Crystal record: Zr2NbAg (P4/mmm)

This crystal was built from Zr2NbAu (P4/mmm) by replacing Au by Ag.

Our DFT code relaxed the cell in r2SCAN, with our DFT code's soft PAW datasets, plane waves to 500 eV, Gaussian smearing of 0.1 eV. A copy was also relaxed with PBEsol (our DFT code).

Computing times, on virtual CPUs of a shared AMD EPYC server
Method | k-points | One run
r2SCAN (our DFT code) | 11×11×6 | 33 s on 1 CPU
PBEsol (our DFT code) | 11×11×6 | 24 s on 1 CPU
r2SCAN-L (VASP) | 11×11×6 | not given
SCAN (VASP) | 11×11×6 | not given
HSE06 (our DFT code) | 9×9×5 | 36 s on 4 CPUs
PBEsol+DMFT (w2dynamics) | 14×14×8 | not given
One run is the wall time to compute the 4-atom cell from scratch, at fixed geometry with those k-points, plus any analysis of its bands, orbitals and charges, which differs between methods. DMFT's k-points and times are for primitive cells, which can have fewer atoms, and one run covers its bands and all the iterations of its loop.

The plasma energy is the unscreened one, from the bands' slopes on the Fermi surface, which was sampled on a fine grid of its own, and not on the k-mesh. It is not the plasmon's energy, which is shifted by transitions between bands. Among metals that have been measured, Drude fits to optical data mostly come within 10% of such values for simple and noble metals. They are up to about 40% lower for transition metals and their compounds, and lower still for strongly correlated ones. The mean over directions is a root mean square. The resistivity is only the part that phonons cause in a perfect, ordered crystal, by the Boltzmann equation with harmonic phonons and no thermal expansion. In tests, half of 74 compounds measured 1.1 to 2 times r2SCAN's value, or 1.2 to 2.1 times PBEsol's, in part from their defects. A quarter measured more, carbides often several times as much, and a few about a third less than was computed. With a mean free path under about 3 nm a real metal's resistivity begins to saturate. That is left out, and may be why PBEsol puts titanium's and vanadium's about 25% high. The mean over directions is the inverse of the mean conductivity, and is near a polycrystal's value.

The crystal is tetragonal (P4/mmm). Its primitive cell in fractional coordinates:
a, b, c = 3.433, 3.433, 6.876 Å; α, β, γ = 90°, 90°, 90°
Zr 0 0 0.2383
Zr 0 0 0.7617
Nb 0.5 0.5 0
Ag 0.5 0.5 0.5

At 0 K, PBEsol finds no imaginary vibration in a supercell of 128 atoms.

Method | Formation energy (eV/atom) | Volume per atom (Å³) | Resistivity from phonons at 300 K (mean over directions), in μΩ cm | Drude plasma energy (mean over directions), in eV
r2SCAN | −0.016 | 20.26 | n/a | 4.76
PBEsol | −0.048 | 19.54 | 39.3 | 4.66

It has no band gap in r2SCAN, and the states at the Fermi level are mainly Zr d and Nb d. It has none in HSE06 either. Dynamical mean-field theory (PBEsol+DMFT in w2dynamics; U = 3 eV and J = 0.48 eV on Nb d) describes the paramagnet at 600 K. Such results depend on U and J. The paramagnet is a Fermi liquid. It has a mass enhancement of 1.1 and no large unscreened d moment.